Crystal record: Hf2ZnAl (Amm2)

This crystal was derived from Zr2ZnAl (Pmmm) by replacing Zr by Hf, then relaxing it anew from a structure of space group Amm2.

How was it computed?
We optimised the atoms and lattice with plane-wave r2SCAN in our DFT code, keeping the symmetry. We then ran the hybrid HSE06 (our DFT code) and the hybrid HISS+SOC (our DFT code) on the result. For comparison we relaxed it with PBEsol (our DFT code).

Computing times, on virtual CPUs of a shared AMD EPYC server
Method | k-points | One run
r2SCAN (our DFT code) | 9×12×12 | 92 s on 1 CPU
r2SCAN (GPAW) | 9×12×12 | not given
PBEsol (our DFT code) | 9×12×12 | 55 s on 1 CPU
r2SCAN+SOC (our DFT code) | 9×12×12 | 1.7 min on 2 CPUs
HSE06 (our DFT code) | 7×10×10 | 52 s on 6 CPUs
HISS+SOC (our DFT code) | 7×10×10 | 3.1 min on 16 CPUs
One run is the wall time to compute the 4-atom cell from scratch, at fixed geometry with those k-points, plus any analysis of its bands, orbitals and charges, which differs between methods.

HSE06 tends to make a metal's bands too wide and its moments too large, so a GGA is often nearer to measurement. HISS+SOC tends to make a metal's bands too wide and its moments too large, so a GGA is often nearer to measurement. HISS is a doubly range-separated hybrid on PBE, with exact exchange only at middle range. The density of states is a broadened average over interpolated bands, and can be 20% or more from the value at the Fermi level itself.

Where are the atoms?
data_Hf2ZnAl
_symmetry_space_group_name_H-M 'Amm2'
_symmetry_Int_Tables_number 38
_cell_length_a 4.141
_cell_length_b 3.289
_cell_length_c 10.86
_cell_angle_alpha 90
_cell_angle_beta 90
_cell_angle_gamma 90
loop_
_atom_site_label
_atom_site_fract_x
_atom_site_fract_y
_atom_site_fract_z
Al1 0.5 0 0.5993
Zn1 0 0 0.7341
Hf1 0 0 0.9982
Hf2 0.5 0 0.331

What does the calculation predict?
Property | Method and value
Formation energy (eV/atom) | r2SCAN gives −0.340, PBEsol gives −0.299
Volume per atom (Å³) | r2SCAN gives 18.49, PBEsol gives 18.18
Bulk modulus (GPa) | PBEsol gives 121
Density of states at E_F (states/eV per atom) | r2SCAN gives 0.64, HSE06 gives 0.48, PBEsol gives 0.80, HISS+SOC gives 0.46
Shear modulus (GPa) | PBEsol gives 75
Debye temperature from elasticity (K) | PBEsol gives 340

It has no band gap in r2SCAN, and the states at the Fermi level are mainly Hf d. It has none in HSE06 or HISS+SOC either.

What is known of its stability?
At 0 K, PBEsol finds no imaginary vibration at the zone centre, though the machine-learned potential MACE-MPA-0 finds a vibration that is very soft or unstable.